Relaxed structures: Cd3AgHg11Te15

A second Ag atom was put on Hg sites at different distances from the first, in Ag-doped CdHg4Te5. All runs used one cell of 30 atoms, in which the atoms and the lattice relaxed.

Cd3AgHg11Te15 (C2), relaxed in r2SCAN:
{"group": "C2", "cell": {"a": 6.552, "b": 32.753, "c": 10.335, "beta": 108.48}, "sites": [["Ag", "2b", 0, 0.2337, 0.5], ["Cd", "2b", 0, 0.8316, 0.5], ["Cd", "4c", 0.1632, 0.332, 0.8327], ["Hg", "2b", 0, 0.0344, 0.5], ["Hg", "2b", 0, 0.4324, 0.5], ["Hg", "2b", 0, 0.6358, 0.5], ["Hg", "4c", 0.1664, 0.7334, 0.8289], ["Hg", "4c", 0.1664, 0.9328, 0.8326], ["Hg", "4c", 0.1673, 0.5334, 0.8324], ["Hg", "4c", 0.1725, 0.1347, 0.8321], ["Te", "2a", 0, 0.1834, 0], ["Te", "2a", 0, 0.3827, 0], ["Te", "2a", 0, 0.5833, 0], ["Te", "2a", 0, 0.7827, 0], ["Te", "2a", 0, 0.9831, 0], ["Te", "4c", 0.1636, 0.2823, 0.337], ["Te", "4c", 0.1667, 0.8824, 0.3331], ["Te", "4c", 0.167, 0.0842, 0.333], ["Te", "4c", 0.1675, 0.4833, 0.3341], ["Te", "4c", 0.1738, 0.6849, 0.3371]]}

Cd3AgHg11Te15 (C2), relaxed in PBEsol:
{"group": "C2", "cell": {"a": 6.491, "b": 32.447, "c": 10.222, "beta": 108.44}, "sites": [["Ag", "2a", 0, 0.567, 0], ["Cd", "2a", 0, 0.1649, 0], ["Cd", "4c", 0.1628, 0.6653, 0.3322], ["Hg", "2a", 0, 0.3675, 0], ["Hg", "2a", 0, 0.7658, 0], ["Hg", "2a", 0, 0.969, 0], ["Hg", "4c", 0.1659, 0.0668, 0.3291], ["Hg", "4c", 0.1665, 0.266, 0.3329], ["Hg", "4c", 0.1672, 0.8668, 0.3326], ["Hg", "4c", 0.1716, 0.468, 0.3317], ["Te", "2b", 0, 0.1162, 0.5], ["Te", "2b", 0, 0.3165, 0.5], ["Te", "2b", 0, 0.517, 0.5], ["Te", "2b", 0, 0.7159, 0.5], ["Te", "2b", 0, 0.9169, 0.5], ["Te", "4c", 0.163, 0.6153, 0.8381], ["Te", "4c", 0.1666, 0.2156, 0.8333], ["Te", "4c", 0.1671, 0.4177, 0.8333], ["Te", "4c", 0.1672, 0.8166, 0.8338], ["Te", "4c", 0.1754, 0.0186, 0.8382]]}

Cd3AgHg11Te15 (C2), relaxed in r2SCAN+D3(BJ)-ATM:
{"group": "C2", "cell": {"a": 6.52, "b": 32.599, "c": 10.284, "beta": 108.48}, "sites": [["Ag", "2a", 0, 0.5671, 0], ["Cd", "2a", 0, 0.165, 0], ["Cd", "4c", 0.1633, 0.6653, 0.3328], ["Hg", "2a", 0, 0.3678, 0], ["Hg", "2a", 0, 0.7657, 0], ["Hg", "2a", 0, 0.9692, 0], ["Hg", "4c", 0.1666, 0.2661, 0.3326], ["Hg", "4c", 0.1666, 0.0667, 0.329], ["Hg", "4c", 0.1675, 0.8667, 0.3322], ["Hg", "4c", 0.173, 0.468, 0.3322], ["Te", "2b", 0, 0.116, 0.5], ["Te", "2b", 0, 0.3164, 0.5], ["Te", "2b", 0, 0.5167, 0.5], ["Te", "2b", 0, 0.716, 0.5], ["Te", "2b", 0, 0.9165, 0.5], ["Te", "4c", 0.1635, 0.6156, 0.837], ["Te", "4c", 0.1667, 0.2157, 0.8331], ["Te", "4c", 0.167, 0.4176, 0.833], ["Te", "4c", 0.1676, 0.8167, 0.8342], ["Te", "4c", 0.174, 0.0183, 0.8372]]}

Cd3Ag2Hg10Te15 (P1), close pair, relaxed in r2SCAN:
30
Lattice="4.6539 4.6114 -0.0038 9.2317 -4.5352 0.0153 -2.3405 -2.2788 -16.3646" pbc="T T T"
Te -0.018 -2.27 -14.751
Te 4.612 -2.254 -14.738
Te 9.237 -2.228 -14.741
Hg 2.295 -2.263 -13.106
Hg 6.925 -2.223 -13.083
Hg 11.551 -2.195 -13.1
Te 6.908 -4.521 -11.413
Te 2.304 0.042 -11.439
Te 6.929 0.068 -11.416
Hg 9.233 -4.478 -9.763
Hg 4.599 0.023 -9.767
Hg 9.248 0.091 -9.757
Te 4.651 -2.241 -8.09
Te 9.179 -2.197 -8.094
Te 4.636 2.35 -8.136
Hg 2.321 -2.313 -6.481
Ag 6.924 -2.225 -6.516
Hg 11.515 -2.239 -6.51
Te 2.369 0.015 -4.863
Te 6.875 -0.003 -4.886
Te 11.552 0.126 -4.933
Hg -0.016 -0.037 -3.343
Ag 4.635 0.014 -3.271
Hg 9.209 0.086 -3.344
Te 4.617 -2.233 -1.667
Te 9.254 -2.243 -1.662
Te 4.67 2.272 -1.695
Cd 2.359 2.297 -0.074
Cd 6.967 2.316 -0.053
Cd 6.925 -2.272 -0.05

Cd3Ag2Hg10Te15 (P1), close pair, relaxed in PBEsol:
30
Lattice="4.6019 4.5653 -0.0033 9.1466 -4.5082 0.0125 -2.3118 -2.26 -16.1544" pbc="T T T"
Te -0.013 -2.256 -14.567
Te 4.571 -2.24 -14.558
Te 9.151 -2.223 -14.558
Hg 2.277 -2.25 -12.94
Hg 6.861 -2.219 -12.92
Hg 11.444 -2.196 -12.932
Te 6.845 -4.494 -11.265
Te 2.283 0.034 -11.29
Te 6.867 0.054 -11.27
Hg 9.148 -4.453 -9.636
Hg 4.562 0.01 -9.642
Hg 9.158 0.073 -9.621
Te 4.615 -2.23 -7.97
Te 9.084 -2.197 -7.976
Te 4.589 2.319 -8.029
Hg 2.294 -2.291 -6.39
Ag 6.857 -2.215 -6.433
Hg 11.41 -2.234 -6.421
Te 11.442 0.118 -4.88
Te 2.353 0.012 -4.788
Te 6.801 -0.024 -4.826
Hg -0.016 -0.031 -3.292
Hg 9.124 0.065 -3.304
Ag 4.594 0.007 -3.24
Te 4.574 -2.211 -1.668
Te 4.618 2.234 -1.689
Te 9.165 -2.233 -1.643
Cd 6.852 -2.258 -0.055
Cd 2.337 2.275 -0.073
Cd 6.894 2.29 -0.065

Cd3Ag2Hg10Te15 (C2), middle pair, relaxed in r2SCAN:
{"group": "C2", "cell": {"a": 6.563, "b": 32.887, "c": 10.165, "beta": 108.25}, "sites": [["Ag", "2b", 0, 0.2342, 0.5], ["Ag", "2b", 0, 0.4329, 0.5], ["Cd", "2b", 0, 0.8333, 0.5], ["Cd", "4c", 0.1665, 0.333, 0.831], ["Hg", "2b", 0, 0.0323, 0.5], ["Hg", "2b", 0, 0.6343, 0.5], ["Hg", "4c", 0.1617, 0.5319, 0.8304], ["Hg", "4c", 0.1622, 0.932, 0.8275], ["Hg", "4c", 0.1653, 0.7334, 0.827], ["Hg", "4c", 0.171, 0.134, 0.8312], ["Te", "2a", 0, 0.1839, 0], ["Te", "2a", 0, 0.3834, 0], ["Te", "2a", 0, 0.5833, 0], ["Te", "2a", 0, 0.7834, 0], ["Te", "2a", 0, 0.9831, 0], ["Te", "4c", 0.1641, 0.2834, 0.3379], ["Te", "4c", 0.1656, 0.4823, 0.3383], ["Te", "4c", 0.1665, 0.0837, 0.3327], ["Te", "4c", 0.1741, 0.6851, 0.3385], ["Te", "4c", 0.1749, 0.8841, 0.3383]]}

Cd3Ag2Hg10Te15 (C2), middle pair, relaxed in PBEsol:
{"group": "C2", "cell": {"a": 6.495, "b": 32.544, "c": 10.056, "beta": 108.24}, "sites": [["Ag", "2a", 0, 0.5674, 0], ["Ag", "2a", 0, 0.7661, 0], ["Cd", "2a", 0, 0.1666, 0], ["Cd", "4c", 0.1661, 0.6663, 0.3301], ["Hg", "2a", 0, 0.3655, 0], ["Hg", "2a", 0, 0.9677, 0], ["Hg", "4c", 0.1616, 0.8652, 0.3303], ["Hg", "4c", 0.1629, 0.2653, 0.3281], ["Hg", "4c", 0.1653, 0.0668, 0.3275], ["Hg", "4c", 0.1707, 0.4673, 0.331], ["Te", "2b", 0, 0.1169, 0.5], ["Te", "2b", 0, 0.3163, 0.5], ["Te", "2b", 0, 0.5173, 0.5], ["Te", "2b", 0, 0.7165, 0.5], ["Te", "2b", 0, 0.9167, 0.5], ["Te", "4c", 0.1637, 0.6166, 0.839], ["Te", "4c", 0.1648, 0.8153, 0.839], ["Te", "4c", 0.1666, 0.4171, 0.8331], ["Te", "4c", 0.1756, 0.0188, 0.8393], ["Te", "4c", 0.1762, 0.2176, 0.8392]]}

Cd3Ag2Hg10Te15 (P1), far pair, relaxed in r2SCAN:
30
Lattice="4.6621 4.6125 0.0006 9.2033 -4.4915 0.0074 -2.3405 -2.2988 -16.4341" pbc="T T T"
Te -0.028 -2.276 -14.784
Te 4.658 -2.253 -14.761
Te 9.156 -2.189 -14.763
Hg 2.331 -2.287 -13.191
Ag 6.908 -2.219 -13.154
Hg 11.48 -2.157 -13.184
Te 6.874 -4.458 -11.535
Te 2.309 0.025 -11.505
Te 6.933 0.02 -11.534
Hg 9.161 -4.515 -9.903
Hg 4.649 0.057 -9.884
Hg 9.232 0.101 -9.914
Te 4.598 -2.238 -8.2
Te 9.221 -2.202 -8.224
Te 4.637 2.333 -8.189
Hg 6.927 -2.186 -6.56
Hg 2.294 -2.266 -6.525
Hg 2.297 2.27 -6.55
Te 2.365 0.014 -4.867
Te 6.876 0.069 -4.866
Te 11.55 0.106 -4.907
Hg 0.024 -0.041 -3.285
Ag 4.62 0.04 -3.264
Hg 9.209 0.129 -3.272
Te 4.589 -2.189 -1.636
Te 9.225 -2.204 -1.63
Te 4.654 2.274 -1.643
Cd 6.893 -2.228 0
Cd 2.353 2.329 -0.011
Cd 6.949 2.321 -0.002

Cd3Ag2Hg10Te15 (P1), far pair, relaxed in PBEsol:
30
Lattice="4.6109 4.5582 0.0008 9.1126 -4.449 0.006 -2.3135 -2.2739 -16.2645" pbc="T T T"
Te -0.025 -2.254 -14.637
Te 4.622 -2.232 -14.601
Te 9.055 -2.173 -14.604
Hg 2.304 -2.265 -13.055
Hg 11.371 -2.142 -13.05
Ag 6.84 -2.201 -13.025
Te 6.807 -4.404 -11.427
Te 2.285 0.023 -11.39
Te 6.864 0.001 -11.427
Hg 9.07 -4.465 -9.801
Hg 4.603 0.047 -9.786
Hg 9.139 0.087 -9.813
Te 4.551 -2.221 -8.115
Te 9.13 -2.185 -8.134
Te 4.589 2.303 -8.109
Hg 2.269 -2.244 -6.459
Hg 6.853 -2.168 -6.49
Hg 2.282 2.241 -6.483
Te 11.433 0.095 -4.852
Te 2.352 0.01 -4.805
Te 6.796 0.063 -4.804
Hg 0.024 -0.036 -3.249
Ag 4.573 0.035 -3.233
Hg 9.118 0.115 -3.237
Te 4.546 -2.158 -1.626
Te 9.131 -2.188 -1.606
Te 4.605 2.234 -1.633
Cd 6.82 -2.207 0.002
Cd 2.333 2.307 -0.012
Cd 6.876 2.286 -0.007

Cd3Ag2Hg10Te15 (P1), far pair, relaxed in r2SCAN+D3(BJ)-ATM:
30
Lattice="4.6429 4.5932 0.0003 9.1525 -4.4595 0.0082 -2.3315 -2.2876 -16.3621" pbc="T T T"
Te -0.03 -2.262 -14.718
Te 4.633 -2.236 -14.695
Te 9.106 -2.166 -14.699
Hg 2.317 -2.272 -13.132
Ag 6.872 -2.198 -13.097
Hg 11.419 -2.133 -13.126
Te 6.834 -4.425 -11.485
Te 2.296 0.029 -11.455
Te 6.897 0.027 -11.484
Hg 9.109 -4.483 -9.858
Hg 9.185 0.111 -9.87
Hg 4.623 0.062 -9.841
Te 4.573 -2.221 -8.163
Te 9.172 -2.181 -8.188
Te 4.614 2.326 -8.152
Hg 2.28 -2.253 -6.498
Hg 6.89 -2.169 -6.53
Hg 2.286 2.259 -6.522
Te 11.493 0.116 -4.885
Te 2.355 0.015 -4.844
Te 6.841 0.076 -4.843
Hg 0.024 -0.042 -3.27
Ag 4.598 0.045 -3.25
Hg 9.164 0.139 -3.258
Te 4.563 -2.171 -1.628
Te 9.177 -2.183 -1.624
Te 4.633 2.266 -1.634
Cd 6.857 -2.209 -0.002
Cd 11.495 -2.14 -0.003
Cd 6.916 2.315 0

CdHg4Te5 (C2), relaxed in r2SCAN:
{"group": "C2", "cell": {"a": 6.574, "b": 32.793, "c": 4.649, "beta": 134.96}, "sites": [["Cd", "2a", 0, 0.5, 0], ["Hg", "2a", 0, 0.0999, 0], ["Hg", "2a", 0, 0.3, 0], ["Hg", "2a", 0, 0.6999, 0], ["Hg", "2a", 0, 0.9001, 0], ["Te", "2b", 0, 0.1499, 0.5], ["Te", "2b", 0, 0.3501, 0.5], ["Te", "2b", 0, 0.5497, 0.5], ["Te", "2b", 0, 0.75, 0.5], ["Te", "2b", 0, 0.9503, 0.5]]}

CdHg4Te5 (C2), relaxed in PBEsol:
{"group": "C2", "cell": {"a": 6.505, "b": 32.501, "c": 4.602, "beta": 134.96}, "sites": [["Cd", "2a", 0, 0.5, 0], ["Hg", "2a", 0, 0.0999, 0], ["Hg", "2a", 0, 0.3001, 0], ["Hg", "2a", 0, 0.6999, 0], ["Hg", "2a", 0, 0.9001, 0], ["Te", "2b", 0, 0.1499, 0.5], ["Te", "2b", 0, 0.3501, 0.5], ["Te", "2b", 0, 0.5497, 0.5], ["Te", "2b", 0, 0.75, 0.5], ["Te", "2b", 0, 0.9503, 0.5]]}
